Relaxed structures: TiSnSSe3

A uniaxial stress strained a sheet of TiSnSSe3 along a shortest lattice vector. Positive strain is tensile. The atoms and the rest of the lattice relaxed, so that the only stress is the imposed one.

A sheet of TiSnSSe3, relaxed in PBE (our DFT code):
6
Lattice="0 -6.5887 0 3.6415 0 0 0 0 16.1583" pbc="T T F"
Se 0 -4.628 6.514
Se 1.821 -0.919 6.572
Sn 1.821 -3.208 7.911
Ti 0 -6.549 8.319
S 1.821 -5.581 9.506
Se 0 -2.175 9.636

A sheet of TiSnSSe3, relaxed in LDA (VASP):
6
Lattice="0 -6.4809 0 3.5024 0 0 0 0 16.1583" pbc="T T F"
Se 0 -4.632 6.501
Se 1.751 -0.908 6.598
Sn 1.751 -3.186 7.912
Ti 0 -6.436 8.328
S 1.751 -5.414 9.499
Se 0 -2.107 9.62

A sheet of TiSnSSe3, relaxed in r2SCAN (our DFT code):
6
Lattice="0 -6.5252 0 3.6271 0 0 0 0 16.1583" pbc="T T F"
Se 0 -4.518 6.522
Se 1.814 -0.962 6.587
Sn 1.814 -3.218 7.987
Ti 0 -6.494 8.246
S 1.814 -5.509 9.469
Se 0 -2.138 9.646

A sheet of TiSnSSe3, -2% uniaxial strain along a shortest lattice vector, relaxed in PBE (our DFT code):
6
Lattice="0 -6.6506 0 3.568 0 0 0 0 16.1583" pbc="T T F"
Se 0 -4.713 6.494
Se 1.784 -0.953 6.565
Sn 1.784 -3.254 7.93
Ti 0 -6.601 8.308
S 1.784 -5.6 9.512
Se 0 -2.156 9.649

A sheet of TiSnSSe3, -2% uniaxial strain along a shortest lattice vector, relaxed in LDA (VASP):
6
Lattice="0 -6.5074 0 3.4324 0 0 0 0 16.1583" pbc="T T F"
Se 0 -4.656 6.493
Se 1.716 -0.924 6.587
Sn 1.716 -3.199 7.917
Ti 0 -6.47 8.32
S 1.716 -5.422 9.505
Se 0 -2.106 9.636

A sheet of TiSnSSe3, -1% uniaxial strain along a shortest lattice vector, relaxed in PBE (our DFT code):
6
Lattice="0 -6.6046 0 3.6044 0 0 0 0 16.1583" pbc="T T F"
Se 0 -4.64 6.512
Se 1.802 -0.925 6.566
Sn 1.802 -3.213 7.911
Ti 0 -6.569 8.315
S 1.802 -5.59 9.512
Se 0 -2.179 9.642

A sheet of TiSnSSe3, -1% uniaxial strain along a shortest lattice vector, relaxed in LDA (VASP):
6
Lattice="0 -6.4947 0 3.4674 0 0 0 0 16.1583" pbc="T T F"
Se 0 -4.644 6.497
Se 1.734 -0.916 6.592
Sn 1.734 -3.192 7.915
Ti 0 -6.453 8.324
S 1.734 -5.419 9.503
Se 0 -2.107 9.628

A sheet of TiSnSSe3, +1% uniaxial strain along a shortest lattice vector, relaxed in PBE (our DFT code):
6
Lattice="0 -6.5728 0 3.6772 0 0 0 0 16.1583" pbc="T T F"
Se 0 -4.616 6.517
Se 1.839 -0.913 6.577
Sn 1.839 -3.203 7.91
Ti 0 -6.53 8.323
S 1.839 -5.571 9.501
Se 0 -2.172 9.63

A sheet of TiSnSSe3, +1% uniaxial strain along a shortest lattice vector, relaxed in LDA (VASP):
6
Lattice="0 -6.4625 0 3.5375 0 0 0 0 16.1583" pbc="T T F"
Se 0 -4.618 6.504
Se 1.769 -0.899 6.602
Sn 1.769 -3.179 7.91
Ti 0 -6.414 8.334
S 1.769 -5.403 9.496
Se 0 -2.105 9.613

A sheet of TiSnSSe3, +2% uniaxial strain along a shortest lattice vector, relaxed in PBE (our DFT code):
6
Lattice="0 -6.5541 0 3.7137 0 0 0 0 16.1583" pbc="T T F"
Se 0 -4.602 6.518
Se 1.857 -0.906 6.583
Sn 1.857 -3.198 7.911
Ti 0 -6.507 8.327
S 1.857 -5.558 9.496
Se 0 -2.167 9.623

A sheet of TiSnSSe3, +2% uniaxial strain along a shortest lattice vector, relaxed in LDA (VASP):
6
Lattice="0 -6.4125 0 3.5725 0 0 0 0 16.1583" pbc="T T F"
Se 0 -4.551 6.512
Se 1.786 -0.88 6.603
Sn 1.786 -3.151 7.903
Ti 0 -6.376 8.336
S 1.786 -5.375 9.491
Se 0 -2.111 9.613

A sheet of TiSnSSe3, +2% uniaxial strain along a shortest lattice vector, relaxed in r2SCAN (our DFT code):
6
Lattice="0 -6.491 0 3.7009 0 0 0 0 16.1583" pbc="T T F"
Se 0 -4.493 6.528
Se 1.85 -0.948 6.598
Sn 1.85 -3.206 7.984
Ti 0 -6.454 8.254
S 1.85 -5.486 9.46
Se 0 -2.132 9.634

A sheet of TiSnSSe3, +2% uniaxial strain along a shortest lattice vector, other dimensions held, relaxed in PBE (our DFT code):
6
Lattice="0 -6.5876 0 3.7137 0 0 0 0 16.1583" pbc="T T F"
Se 0 -4.626 6.527
Se 1.857 -0.908 6.583
Sn 1.857 -3.205 7.904
Ti 0 -6.541 8.331
S 1.857 -5.596 9.496
Se 0 -2.181 9.618

A sheet of TiSnSSe3, +2% uniaxial strain along a shortest lattice vector, other dimensions held, relaxed in LDA (VASP):
6
Lattice="0 -6.4814 0 3.5725 0 0 0 0 16.1583" pbc="T T F"
Se 0 -4.627 6.516
Se 1.786 -0.894 6.61
Sn 1.786 -3.184 7.902
Ti 0 -6.433 8.343
S 1.786 -5.428 9.489
Se 0 -2.119 9.599
